MoPbO2 (C2/m)

This crystal was modelled from MoSnO2 (P3m1) by replacing Sn by Pb.

Method
The geometry is from rVV10 (our DFT code, 420 eV cutoff) under symmetry constraints. Single-point runs followed with the hybrid HSE06 (our DFT code) and LDA+SOC (VASP).

Computing times, on virtual CPUs of a shared AMD EPYC server
Method | k-points | One run
rVV10 (our DFT code) | 11×7×5 | 67 s on 1 CPU
LDA+SOC (VASP) | 11×7×5 | not given
MS0 (VASP) | 11×7×5 | not given
r2SCAN+rVV10 (our DFT code) | 11×7×5 | 49 s on 2 CPUs
HSE06 (our DFT code) | 9×6×4 | 1.7 min on 6 CPUs
HSE12s (our DFT code) | 6×4×3 | 77 s on 2 CPUs
PBEsol+DMFT (w2dynamics) | 12×12×6 | not given
One run is the wall time to compute the 8-atom cell from scratch, at fixed geometry with those k-points, plus any analysis of its bands, orbitals and charges, which differs between methods. DMFT's k-points and times are for primitive cells, which can have fewer atoms, and one run covers its bands and all the iterations of its loop.

HSE06 tends to make a metal's bands too wide and its moments too large, so a GGA is often nearer to measurement. The density of states is a broadened average over interpolated bands, and can be 20% or more from the value at the Fermi level itself. Bulk MoPbO2 was computed with one antiparallel order, which can lower its symmetry. At its relaxed geometry under rVV10, the parallel order ends about 190 meV per magnetic atom higher, and no other order was tried. The geometry comes from the rVV10 functional, which tends to make lattice constants too large, by up to about 3%. A review of the runs doubts the density of states and formation energy from LDA (CP2K), as the run may have ended in a false, metastable or unconverged electronic or spin state.

Properties
Property | Method and value
Formation energy (eV/atom) | rVV10 gives −1.272
Volume per atom (Å³) | rVV10 gives 16.37
Bulk modulus (GPa) | rVV10 gives 91
Density of states within 0.4 eV of E_F (states/eV per atom) | rVV10 gives 0.54, HSE06 gives 0.32, LDA+SOC gives 0.62

It has no band gap in rVV10, and the states at the Fermi level are mainly Mo d. It has none in HSE06 either. Local-orbital LDA in the program CP2K disagrees on the density of states within 0.4 eV of E_F, giving 0.98 states/eV per atom. Dynamical mean-field theory (PBEsol+DMFT in w2dynamics; U = 3.7 eV and J = 0.53 eV on Mo d; a static U of 8 eV on O p) describes the paramagnet at 600 K. Such results depend on U and J, and some true Mott insulators stay metals. The paramagnet is a bad metal with frozen moments, and no quasiparticles at the Fermi level. It has unscreened d moments of up to 2.7 μB.

Stability
At 0 K, rVV10 finds it unstable, with imaginary vibration at the zone centre (down to 121i cm⁻¹), though r2SCAN+rVV10 in our DFT code finds no imaginary vibration at the zone centre.

Structure
The crystal is monoclinic (C2/m). Its 8-atom cell in extended XYZ format, in Å:
8
Lattice="3.3509 0 0 0 5.4248 -0.6741 0 -0.7187 7.293" pbc="T T T"
O 0 5.12 1.798
O 1.675 0.966 4.406
O 1.675 2.408 2.135
O 0 3.678 4.069
Mo 0 1.687 3.27
Mo 1.675 4.399 2.933
Pb 0 4.04 6.58
Pb 1.675 1.328 6.917